Relaxed structures: K2Li4AsSb

In K2Li4AsSb, one K atom in 8 (site 2 of 2) was replaced by Sr, Cs or Ba. All runs used one cell of 32 atoms, in which the atoms and the lattice relaxed.

K2Li4AsSb (Pmm2), relaxed in SG4 (VASP):
{"group": "Pmm2", "cell": {"a": 4.585, "b": 6.811, "c": 6.389}, "sites": [["As", "1c", 0.5, 0, 0.5704], ["K", "1a", 0, 0, 0.9985], ["K", "1d", 0.5, 0.5, 0.7882], ["Li", "2g", 0, 0.1888, 0.5095], ["Li", "2h", 0.5, 0.2891, 0.3071], ["Sb", "1b", 0, 0.5, 0.2259]]}

K2Li4AsSb (Pmm2), relaxed in r2SCAN+rVV10 (our DFT code):
{"group": "Pmm2", "cell": {"a": 4.592, "b": 6.849, "c": 6.357}, "sites": [["As", "1c", 0.5, 0, 0.5687], ["K", "1a", 0, 0, 0.9979], ["K", "1d", 0.5, 0.5, 0.7882], ["Li", "2g", 0, 0.1875, 0.5084], ["Li", "2h", 0.5, 0.2904, 0.3083], ["Sb", "1b", 0, 0.5, 0.2281]]}

Sr substituting for K (site 2 of 2) in K2Li4AsSb (Pmm2), 1 in 8, spin-polarized, relaxed in r2SCAN (our DFT code):
{"group": "Fmm2", "cell": {"a": 13.089, "b": 18.494, "c": 13.406}, "sites": [["As", "8b", 0.25, 0.25, 0.0891], ["As", "8d", 0.239, 0, 0.0782], ["K", "4a", 0, 0, 0.4755], ["K", "8c", 0, 0.25, 0.4764], ["K", "16e", 0.2494, 0.1281, 0.8846], ["Li", "8d", 0.108, 0, 0.2228], ["Li", "8d", 0.1112, 0, 0.7123], ["Li", "16e", 0.1065, 0.2493, 0.7204], ["Li", "16e", 0.1439, 0.1267, 0.1189], ["Li", "16e", 0.1592, 0.1252, 0.6225], ["Sb", "8c", 0, 0.1211, 0.7654], ["Sb", "8c", 0, 0.1252, 0.2707], ["Sr", "4a", 0, 0, 0.9766]]}

Sr substituting for K (site 2 of 2) in K2Li4AsSb (Pmm2), 1 in 8, spin-polarized, relaxed in PBEsol (our DFT code):
{"group": "Fmm2", "cell": {"a": 13.004, "b": 18.357, "c": 13.211}, "sites": [["As", "8b", 0.25, 0.25, 0.0882], ["As", "8d", 0.2402, 0, 0.0746], ["K", "4a", 0, 0, 0.4733], ["K", "8c", 0, 0.2498, 0.4778], ["K", "16e", 0.2481, 0.1279, 0.3832], ["Li", "8d", 0.1089, 0, 0.2213], ["Li", "8d", 0.1134, 0, 0.7155], ["Li", "16e", 0.1071, 0.2491, 0.7225], ["Li", "16e", 0.1479, 0.1267, 0.1192], ["Li", "16e", 0.1552, 0.1249, 0.6214], ["Sb", "8c", 0, 0.1211, 0.7726], ["Sb", "8c", 0, 0.1251, 0.268], ["Sr", "4a", 0, 0, 0.9734]]}

Cs substituting for K (site 2 of 2) in K2Li4AsSb (Pmm2), 1 in 8, relaxed in r2SCAN (our DFT code):
{"group": "Fmm2", "cell": {"a": 13.876, "b": 18.457, "c": 13.036}, "sites": [["As", "8b", 0.25, 0.25, 0.4083], ["As", "8d", 0.2492, 0, 0.904], ["Cs", "4a", 0, 0, 0.5186], ["K", "4a", 0, 0, 0.02], ["K", "8c", 0, 0.2496, 0.0225], ["K", "16e", 0.249, 0.1259, 0.622], ["Li", "8d", 0.1028, 0, 0.7841], ["Li", "8d", 0.1046, 0, 0.2766], ["Li", "16e", 0.1034, 0.25, 0.2834], ["Li", "16e", 0.1566, 0.1252, 0.8793], ["Li", "16e", 0.159, 0.1251, 0.3729], ["Sb", "8c", 0, 0.1253, 0.2383], ["Sb", "8c", 0, 0.1262, 0.7477]]}

Cs substituting for K (site 2 of 2) in K2Li4AsSb (Pmm2), 1 in 8, relaxed in PBEsol (our DFT code):
{"group": "Fmm2", "cell": {"a": 13.67, "b": 18.342, "c": 12.96}, "sites": [["As", "8b", 0.25, 0.25, 0.4105], ["As", "8d", 0.249, 0, 0.9066], ["Cs", "4a", 0, 0, 0.5183], ["K", "4a", 0, 0, 0.0204], ["K", "8c", 0, 0.2497, 0.0223], ["K", "16e", 0.2492, 0.1259, 0.6221], ["Li", "8d", 0.1036, 0, 0.7824], ["Li", "8d", 0.1056, 0, 0.2761], ["Li", "16e", 0.1043, 0.25, 0.2821], ["Li", "16e", 0.1552, 0.1252, 0.8804], ["Li", "16e", 0.1581, 0.1251, 0.3743], ["Sb", "8c", 0, 0.1252, 0.2368], ["Sb", "8c", 0, 0.1261, 0.7444]]}

Cs substituting for K (site 2 of 2) in K2Li4AsSb (Pmm2), 1 in 8, relaxed in SG4 (VASP):
{"group": "Fmm2", "cell": {"a": 13.713, "b": 18.365, "c": 12.948}, "sites": [["As", "8b", 0.25, 0.25, 0.4102], ["As", "8d", 0.2491, 0, 0.9065], ["Cs", "4a", 0, 0, 0.5176], ["K", "4a", 0, 0, 0.019], ["K", "8c", 0, 0.2499, 0.0209], ["K", "16e", 0.249, 0.1259, 0.6236], ["Li", "8d", 0.1041, 0, 0.7817], ["Li", "8d", 0.1059, 0, 0.2752], ["Li", "16e", 0.1048, 0.25, 0.7812], ["Li", "16e", 0.1551, 0.1252, 0.8814], ["Li", "16e", 0.158, 0.1251, 0.3749], ["Sb", "8c", 0, 0.1253, 0.2367], ["Sb", "8c", 0, 0.126, 0.7446]]}

Cs substituting for K (site 2 of 2) in K2Li4AsSb (Pmm2), 1 in 8, relaxed in HSE06 (our DFT code):
{"group": "Fmm2", "cell": {"a": 13.877, "b": 18.399, "c": 13.041}, "sites": [["As", "8b", 0.25, 0.25, 0.4074], ["As", "8d", 0.2494, 0, 0.9034], ["Cs", "4a", 0, 0, 0.5188], ["K", "4a", 0, 0, 0.0202], ["K", "8c", 0, 0.2493, 0.0226], ["K", "16e", 0.2492, 0.126, 0.6223], ["Li", "8d", 0.1024, 0, 0.7844], ["Li", "8d", 0.1041, 0, 0.2773], ["Li", "16e", 0.1029, 0.25, 0.7839], ["Li", "16e", 0.1571, 0.1251, 0.8785], ["Li", "16e", 0.1592, 0.1251, 0.3725], ["Sb", "8c", 0, 0.1253, 0.2391], ["Sb", "8c", 0, 0.1261, 0.748]]}

Ba substituting for K (site 2 of 2) in K2Li4AsSb (Pmm2), 1 in 8, spin-polarized, relaxed in r2SCAN (our DFT code) (doubtful):
{"group": "Fmm2", "cell": {"a": 13.354, "b": 18.488, "c": 13.282}, "sites": [["As", "8b", 0.25, 0.25, 0.4094], ["As", "8d", 0.2421, 0, 0.4165], ["Ba", "4a", 0, 0, 0.5161], ["K", "4a", 0, 0, 0.022], ["K", "8c", 0, 0.2498, 0.0237], ["K", "16e", 0.2491, 0.1285, 0.6184], ["Li", "8d", 0.1089, 0, 0.7871], ["Li", "8d", 0.1089, 0, 0.2732], ["Li", "16e", 0.1048, 0.2493, 0.7811], ["Li", "16e", 0.1489, 0.1272, 0.3793], ["Li", "16e", 0.1584, 0.1251, 0.8787], ["Sb", "8c", 0, 0.1223, 0.7392], ["Sb", "8c", 0, 0.1246, 0.2331]]}

Ba substituting for K (site 2 of 2) in K2Li4AsSb (Pmm2), 1 in 8, spin-polarized, relaxed in PBEsol (our DFT code):
{"group": "Fmm2", "cell": {"a": 13.248, "b": 18.351, "c": 13.122}, "sites": [["As", "8b", 0.25, 0.25, 0.4109], ["As", "8d", 0.2433, 0, 0.4203], ["Ba", "4a", 0, 0, 0.5192], ["K", "4a", 0, 0, 0.0254], ["K", "8c", 0, 0.2494, 0.0223], ["K", "16e", 0.2486, 0.1285, 0.1191], ["Li", "8d", 0.1107, 0, 0.2746], ["Li", "8d", 0.1108, 0, 0.7837], ["Li", "16e", 0.1056, 0.2493, 0.7793], ["Li", "16e", 0.1527, 0.127, 0.3791], ["Li", "16e", 0.1544, 0.1248, 0.8794], ["Sb", "8c", 0, 0.1225, 0.7314], ["Sb", "8c", 0, 0.1244, 0.2369]]}

Ba substituting for K (site 2 of 2) in K2Li4AsSb (Pmm2), 1 in 8, spin-polarized, relaxed in r2SCAN+rVV10 (our DFT code):
{"group": "Fmm2", "cell": {"a": 13.303, "b": 18.425, "c": 13.15}, "sites": [["As", "8b", 0.25, 0.25, 0.4103], ["As", "8d", 0.2423, 0, 0.4173], ["Ba", "4a", 0, 0, 0.5156], ["K", "4a", 0, 0, 0.021], ["K", "8c", 0, 0.2497, 0.0227], ["K", "16e", 0.2491, 0.1286, 0.6193], ["Li", "8d", 0.1094, 0, 0.7861], ["Li", "8d", 0.1096, 0, 0.272], ["Li", "16e", 0.1051, 0.2493, 0.7802], ["Li", "16e", 0.1489, 0.1272, 0.38], ["Li", "16e", 0.1577, 0.1251, 0.8798], ["Sb", "8c", 0, 0.1224, 0.7384], ["Sb", "8c", 0, 0.1245, 0.2325]]}

Ba substituting for K (site 2 of 2) in K2Li4AsSb (Pmm2), 1 in 8, spin-polarized, relaxed in HSE06 (our DFT code):
{"group": "Fmm2", "cell": {"a": 13.385, "b": 18.427, "c": 13.257}, "sites": [["As", "8b", 0.25, 0.25, 0.4082], ["As", "8d", 0.2419, 0, 0.4159], ["Ba", "4a", 0, 0, 0.5156], ["K", "4a", 0, 0, 0.0225], ["K", "8c", 0, 0.2496, 0.0232], ["K", "16e", 0.2496, 0.1285, 0.6191], ["Li", "8d", 0.1082, 0, 0.7874], ["Li", "8d", 0.1083, 0, 0.2739], ["Li", "16e", 0.104, 0.2494, 0.7814], ["Li", "16e", 0.1501, 0.1272, 0.379], ["Li", "16e", 0.1585, 0.125, 0.8779], ["Sb", "8c", 0, 0.1222, 0.7387], ["Sb", "8c", 0, 0.1245, 0.2351]]}
